Mo5Se8Te2 (C2/m)

This crystal was modelled from Hf5Se8Te2 (C2/m; itself made from HfSe2 by substitution) by replacing Hf by Mo.

Method
The geometry is from rev-vdW-DF2 (VASP, 450 eV cutoff) under symmetry constraints. Single-point runs followed with r2SCAN+rVV10 (VASP) and MS0 (VASP).

Computing times, on virtual CPUs of a shared Intel Xeon server
Method | k-points | One run
rev-vdW-DF2 (VASP) | 8×4×8 | 5.5 min on 16 CPUs
r2SCAN+rVV10 (VASP) | 8×4×8 | 11 min on 16 CPUs
MS0 (VASP) | 8×4×8 | 11 min on 16 CPUs
HSE06 (VASP) | 5×2×5 | 2.1 h on 16 CPUs
One run is the wall time to compute the 15-atom cell from scratch, at fixed geometry with those k-points, plus any analysis of its bands, orbitals and charges, which differs between methods.

A machine-learned potential finds that this structure, once disturbed, distorts and gains at least 44 meV per atom. MS0 is the first meta-GGA “made simple”. The density of states is a broadened average over interpolated bands, and can be 20% or more from the value at the Fermi level itself. The spins were started parallel, and another order may lie lower.

Structure
The crystal is monoclinic (C2/m). Its primitive cell in POSCAR format:
Mo5Se8Te2
1.0
0 3.3017 0
-1.6282 0 8.7617
11.3104 -1.6508 0.3299
Se Te Mo
8 2 5
Direct
0.4802 0.7745 0.9604
0.5198 0.2255 0.0396
0.086 0.5664 0.172
0.1046 0.9912 0.2093
0.6875 0.4019 0.375
0.3125 0.5981 0.625
0.8954 0.0088 0.7907
0.914 0.4336 0.828
0.7167 0.8273 0.4334
0.2833 0.1727 0.5666
0.1112 0.2793 0.2225
0.6793 0.1179 0.3586
0.3207 0.8821 0.6414
0.8888 0.7207 0.7775
0.5 0.5 0

Properties
Method | Formation energy (eV/atom) | Spin moment per atom (μB) | Volume per atom (Å³) | Density of states within 0.4 eV of E_F (states/eV per atom)
rev-vdW-DF2 | −0.456 | 0.07 | 21.93 | 0.44
r2SCAN+rVV10 | n/a | 0.09 | n/a | 0.32
MS0 | n/a | 0.09 | n/a | 0.30

It has no band gap in rev-vdW-DF2, and the states at the Fermi level are mainly Mo d.